Relaxed structures: BaCaTi2O6

In BaCaTi2O6, one Ba atom in 4 was replaced by Sr, Cs or Pb. All runs used one cell of 40 atoms, in which the atoms and the lattice relaxed.

BaCaTi2O6 (Amm2), relaxed in r2SCAN+rVV10:
{"group": "Amm2", "cell": {"a": 7.784, "b": 5.559, "c": 5.599}, "sites": [["Ba", "2b", 0.5, 0, 0.0001], ["Ca", "2a", 0, 0, 0.0365], ["O", "2a", 0, 0, 0.472], ["O", "2b", 0.5, 0, 0.49], ["O", "8f", 0.2366, 0.2499, 0.2341], ["Ti", "4c", 0.2421, 0, 0.5124]]}

Sr substituting for Ba in BaCaTi2O6 (Amm2), 1 in 4, relaxed in r2SCAN:
{"group": "Fmm2", "cell": {"a": 11.077, "b": 15.584, "c": 11.117}, "sites": [["Ba", "4a", 0, 0, 0.7496], ["Ba", "8d", 0.2499, 0, 0.4992], ["Ca", "8b", 0.25, 0.25, 0.0037], ["Ca", "8c", 0, 0.2496, 0.2543], ["O", "4a", 0, 0, 0.0164], ["O", "4a", 0, 0, 0.506], ["O", "8b", 0.25, 0.25, 0.2707], ["O", "8c", 0, 0.2498, 0.4683], ["O", "8d", 0.2457, 0, 0.2347], ["O", "16e", 0.1222, 0.1206, 0.3667], ["O", "16e", 0.1245, 0.1428, 0.1196], ["O", "16e", 0.1255, 0.141, 0.618], ["O", "16e", 0.1257, 0.1216, 0.87], ["Sr", "4a", 0, 0, 0.2549], ["Ti", "8c", 0, 0.1295, 0.0047], ["Ti", "8c", 0, 0.1298, 0.502], ["Ti", "16e", 0.2486, 0.1284, 0.2552]]}

Sr substituting for Ba in BaCaTi2O6 (Amm2), 1 in 4, relaxed in PBEsol:
{"group": "Fmm2", "cell": {"a": 11.015, "b": 15.509, "c": 11.049}, "sites": [["Ba", "4a", 0, 0, 0.7493], ["Ba", "8d", 0.2498, 0, 0.4987], ["Ca", "8b", 0.25, 0.25, 0.0023], ["Ca", "8c", 0, 0.2496, 0.2517], ["O", "4a", 0, 0, 0.0192], ["O", "4a", 0, 0, 0.5089], ["O", "8b", 0.25, 0.25, 0.2762], ["O", "8c", 0, 0.2498, 0.4656], ["O", "8d", 0.246, 0, 0.2328], ["O", "16e", 0.1221, 0.1185, 0.3673], ["O", "16e", 0.1249, 0.1444, 0.1202], ["O", "16e", 0.1252, 0.1197, 0.8707], ["O", "16e", 0.1258, 0.1423, 0.6189], ["Sr", "4a", 0, 0, 0.2547], ["Ti", "8c", 0, 0.1293, 0.0033], ["Ti", "8c", 0, 0.1295, 0.5008], ["Ti", "16e", 0.2487, 0.1282, 0.2541]]}

Sr substituting for Ba in BaCaTi2O6 (Amm2), 1 in 4, relaxed in r2SCAN+rVV10:
{"group": "Fmm2", "cell": {"a": 11.037, "b": 15.545, "c": 11.07}, "sites": [["Ba", "4a", 0, 0, 0.7491], ["Ba", "8d", 0.2499, 0, 0.4987], ["Ca", "8b", 0.25, 0.25, 0.0012], ["Ca", "8c", 0, 0.2498, 0.2526], ["O", "4a", 0, 0, 0.0174], ["O", "4a", 0, 0, 0.5072], ["O", "8b", 0.25, 0.25, 0.2735], ["O", "8c", 0, 0.2498, 0.468], ["O", "8d", 0.2457, 0, 0.2347], ["O", "16e", 0.1222, 0.1201, 0.3674], ["O", "16e", 0.1246, 0.1434, 0.1204], ["O", "16e", 0.1254, 0.1212, 0.8707], ["O", "16e", 0.1257, 0.1415, 0.619], ["Sr", "4a", 0, 0, 0.2544], ["Ti", "8c", 0, 0.1294, 0.0034], ["Ti", "8c", 0, 0.1297, 0.5009], ["Ti", "16e", 0.2486, 0.1285, 0.2539]]}

Cs substituting for Ba in BaCaTi2O6 (Amm2), 1 in 4, spin-polarized, relaxed in r2SCAN:
{"group": "Fmm2", "cell": {"a": 11.224, "b": 15.58, "c": 11.317}, "sites": [["Ba", "4a", 0, 0, 0.7506], ["Ba", "8d", 0.25, 0, 0.5012], ["Ca", "8b", 0.25, 0.25, 0.0173], ["Ca", "8c", 0, 0.2496, 0.7706], ["Cs", "4a", 0, 0, 0.2498], ["O", "4a", 0, 0, 0.5021], ["O", "4a", 0, 0, 0.9882], ["O", "8b", 0.25, 0.25, 0.2328], ["O", "8c", 0, 0.2498, 0.9853], ["O", "8d", 0.243, 0, 0.7457], ["O", "16e", 0.1234, 0.1327, 0.617], ["O", "16e", 0.1241, 0.1335, 0.8645], ["O", "16e", 0.1274, 0.134, 0.1123], ["O", "16e", 0.1305, 0.1362, 0.3704], ["Ti", "8c", 0, 0.1287, 0.0082], ["Ti", "8c", 0, 0.1288, 0.5087], ["Ti", "16e", 0.2499, 0.129, 0.7581]]}

Cs substituting for Ba in BaCaTi2O6 (Amm2), 1 in 4, spin-polarized, relaxed in PBEsol:
{"group": "Fmm2", "cell": {"a": 11.148, "b": 15.526, "c": 11.233}, "sites": [["Ba", "4a", 0, 0, 0.7502], ["Ba", "8d", 0.2499, 0, 0.5009], ["Ca", "8b", 0.25, 0.25, 0.0178], ["Ca", "8c", 0, 0.2493, 0.7716], ["Cs", "4a", 0, 0, 0.2494], ["O", "4a", 0, 0, 0.5016], ["O", "4a", 0, 0, 0.9877], ["O", "8b", 0.25, 0.25, 0.2328], ["O", "8c", 0, 0.2497, 0.9862], ["O", "8d", 0.243, 0, 0.7455], ["O", "16e", 0.1234, 0.1331, 0.8648], ["O", "16e", 0.124, 0.132, 0.6175], ["O", "16e", 0.1284, 0.1333, 0.1125], ["O", "16e", 0.1297, 0.1358, 0.3708], ["Ti", "8c", 0, 0.1283, 0.0073], ["Ti", "8c", 0, 0.1285, 0.5077], ["Ti", "16e", 0.25, 0.1286, 0.2571]]}

Cs substituting for Ba in BaCaTi2O6 (Amm2), 1 in 4, spin-polarized, relaxed in r2SCAN+rVV10:
{"group": "Fmm2", "cell": {"a": 11.171, "b": 15.564, "c": 11.239}, "sites": [["Ba", "4a", 0, 0, 0.7502], ["Ba", "8d", 0.25, 0, 0.5007], ["Ca", "8b", 0.25, 0.25, 0.0147], ["Ca", "8c", 0, 0.2494, 0.7679], ["Cs", "4a", 0, 0, 0.2496], ["O", "4a", 0, 0, 0.5022], ["O", "4a", 0, 0, 0.9885], ["O", "8b", 0.25, 0.25, 0.234], ["O", "8c", 0, 0.2497, 0.9867], ["O", "8d", 0.2431, 0, 0.746], ["O", "16e", 0.1236, 0.1327, 0.6181], ["O", "16e", 0.124, 0.1335, 0.8655], ["O", "16e", 0.1278, 0.1341, 0.1133], ["O", "16e", 0.13, 0.1362, 0.3712], ["Ti", "8c", 0, 0.1286, 0.0071], ["Ti", "8c", 0, 0.1288, 0.5074], ["Ti", "16e", 0.2499, 0.1289, 0.2569]]}

Pb substituting for Ba in BaCaTi2O6 (Amm2), 1 in 4, relaxed in r2SCAN:
{"group": "Fmm2", "cell": {"a": 11.134, "b": 15.58, "c": 11.253}, "sites": [["Ba", "4a", 0, 0, 0.7497], ["Ba", "8d", 0.2488, 0, 0.0013], ["Ca", "8b", 0.25, 0.25, 0.0214], ["Ca", "8c", 0, 0.2497, 0.2691], ["O", "4a", 0, 0, 0.4902], ["O", "4a", 0, 0, 0.9948], ["O", "8b", 0.25, 0.25, 0.2396], ["O", "8c", 0, 0.25, 0.4814], ["O", "8d", 0.2485, 0, 0.2426], ["O", "16e", 0.1231, 0.1288, 0.3649], ["O", "16e", 0.125, 0.1324, 0.6157], ["O", "16e", 0.1258, 0.1347, 0.1151], ["O", "16e", 0.1258, 0.1299, 0.8658], ["Pb", "4a", 0, 0, 0.2699], ["Ti", "8c", 0, 0.1274, 0.0091], ["Ti", "8c", 0, 0.1309, 0.5063], ["Ti", "16e", 0.2494, 0.1284, 0.2569]]}

Pb substituting for Ba in BaCaTi2O6 (Amm2), 1 in 4, relaxed in PBEsol:
{"group": "Fmm2", "cell": {"a": 11.073, "b": 15.519, "c": 11.19}, "sites": [["Ba", "4a", 0, 0, 0.7497], ["Ba", "8d", 0.249, 0, 0.001], ["Ca", "8b", 0.25, 0.25, 0.023], ["Ca", "8c", 0, 0.2496, 0.2701], ["O", "4a", 0, 0, 0.4915], ["O", "4a", 0, 0, 0.9948], ["O", "8b", 0.25, 0.25, 0.2399], ["O", "8c", 0, 0.25, 0.4811], ["O", "8d", 0.2488, 0, 0.2418], ["O", "16e", 0.1227, 0.1281, 0.3652], ["O", "16e", 0.1249, 0.1292, 0.8659], ["O", "16e", 0.1256, 0.132, 0.616], ["O", "16e", 0.1265, 0.1344, 0.1151], ["Pb", "4a", 0, 0, 0.2678], ["Ti", "8c", 0, 0.1272, 0.0081], ["Ti", "8c", 0, 0.1302, 0.5059], ["Ti", "16e", 0.2496, 0.128, 0.2562]]}

Pb substituting for Ba in BaCaTi2O6 (Amm2), 1 in 4, relaxed in r2SCAN+rVV10:
{"group": "Fmm2", "cell": {"a": 11.059, "b": 15.553, "c": 11.095}, "sites": [["Ba", "4a", 0, 0, 0.7496], ["Ba", "8d", 0.2494, 0, 0.9994], ["Ca", "8b", 0.25, 0.25, 0.0011], ["Ca", "8c", 0, 0.249, 0.254], ["O", "4a", 0, 0, 0.0105], ["O", "4a", 0, 0, 0.5057], ["O", "8b", 0.25, 0.25, 0.2719], ["O", "8c", 0, 0.2497, 0.4679], ["O", "8d", 0.2489, 0, 0.235], ["O", "16e", 0.1228, 0.1207, 0.3676], ["O", "16e", 0.1254, 0.1414, 0.6187], ["O", "16e", 0.1255, 0.1223, 0.8698], ["O", "16e", 0.1256, 0.1442, 0.1185], ["Pb", "4a", 0, 0, 0.2642], ["Ti", "8c", 0, 0.1289, 0.0054], ["Ti", "8c", 0, 0.1309, 0.5024], ["Ti", "16e", 0.2498, 0.1285, 0.2543]]}
